SnGeSb4Te8 (P2/m)

The starting structure is that of SnSb2Te4 (R-3m), with 1/2 of the Sn replaced by Ge in one ordered arrangement.

The geometry is from rev-vdW-DF2 (VASP, 500 eV cutoff) under symmetry constraints. Single-point runs followed with the hybrid HSE06@PBE (GPAW) and r2SCAN (VASP).

Computing times, on virtual CPUs of a shared server
Method | k-points | One run
rev-vdW-DF2 (VASP) | 3×6×2 | not given
r2SCAN (VASP) | 3×6×2 | not given
HSE06@PBE (GPAW) | 2×3×1 | 1.9 min on 4 CPUs
One run is the wall time to compute the 14-atom cell from scratch, at fixed geometry with those k-points, plus any analysis of its bands, orbitals and charges, which differs between methods.

The HSE06@PBE k-mesh misses a band edge, which was reached by a step of 0.50 eV along the rev-vdW-DF2 bands. Spin-orbit coupling is left out of the properties listed below, though the crystal holds Te.

Property | Method and value
Band gap (eV) | rev-vdW-DF2 gives 0.14, HSE06@PBE gives 0.42, r2SCAN gives 0.24
Formation energy (eV/atom) | rev-vdW-DF2 gives −0.145
Volume per atom (Å³) | rev-vdW-DF2 gives 31.90

The rev-vdW-DF2 gap is so narrow that the bands may be crossed or inverted.

A sample of this composition has been made, with a cell that fits R-3m (Welzmiller et al., 2014).

Monoclinic, P2/m (No. 10), with a = 7.520 Å, b = 4.326 Å, c = 13.953 Å, β = 100.3°
Ge 1e (1/2, 1/2, 0)
Sn 1a (0, 0, 0)
Sb 2m (0.427, 0, 0.2773), 2n (0.077, 1/2, 0.7259)
Te 2m (0.129, 0, 0.3977), 2m (0.699, 0, 0.1280), 2n (0.363, 1/2, 0.5987), 2n (0.221, 1/2, 0.1329)

Sn has 6 Te at 3.12 to 3.13 Å; Ge has 6 Te at 3.03 to 3.04 Å; Sb has 6 Te at 3.02 to 3.24 Å.